Crystal record: Cs2TaBr6 (P-3m1)

The starting structure is a calculated one from the Alexandria database (agm002257756).

How was it computed?
The geometry is from r2SCAN (our DFT code, 500 eV cutoff) under symmetry constraints. Single-point runs followed with the hybrid HSE06 (our DFT code). Values from PBEsol (GPAW) and r2SCAN+SOC (our DFT code) follow a separate relaxation.

Computing times, on virtual CPUs of a shared AMD EPYC server
Method | k-points | One run
r2SCAN (our DFT code) | 5×5×5 | 51 s on 1 CPU
r2SCAN (VASP) | 5×5×5 | not given
PBEsol (GPAW) | 5×5×5 | not given
r2SCAN+SOC (our DFT code) | 5×5×5 | 49 s on 2 CPUs
MS0 (VASP) | 5×5×5 | not given
HSE06 (our DFT code) | 5×5×5 | 61 s on 4 CPUs
One run is the wall time to compute the 9-atom cell from scratch, at fixed geometry with those k-points, plus any analysis of its bands, orbitals and charges, which differs between methods.

The formation energy's elemental references include the Br2 molecule. HSE06 tends to make a metal's bands too wide and its moments too large, so a GGA is often nearer to measurement. The density of states is a broadened average over interpolated bands, and can be 20% or more from the value at the Fermi level itself.

Where are the atoms?
{"space_group": "P-3m1 (No. 164)", "abc_angstrom": [7.579, 7.579, 6.37], "angles": [90, 90, 120], "sites": [["Br", "6i", 0.1606, 0.3211, 0.2305], ["Cs", "2d", 0.6667, 0.3333, 0.2543], ["Ta", "1a", 0, 0, 0]]}

What does the calculation predict?
Property | Method and value
Formation energy (eV/atom) | r2SCAN gives −1.636, PBEsol gives −1.476, r2SCAN+SOC gives −1.642
Volume per atom (Å³) | r2SCAN gives 35.21, PBEsol gives 33.44, r2SCAN+SOC gives 35.34
Bulk modulus (GPa) | PBEsol gives 12
Density of states at E_F (states/eV per atom) | r2SCAN gives 1.13, HSE06 gives 0.89, PBEsol gives 1.01, r2SCAN+SOC gives 0.95
Shear modulus (GPa) | PBEsol gives 6
Debye temperature from elasticity (K) | PBEsol gives 112
Highest phonon at Γ (cm⁻¹) | PBEsol gives 207

It has no band gap in r2SCAN, and the states at the Fermi level are mainly Ta d. It has none in HSE06 either. The machine-learned potential PET-OMat-S disagrees on the Debye temperature from elasticity, giving 74 K.

What is known of its stability?
At 0 K, PBEsol finds no imaginary vibration at the zone centre.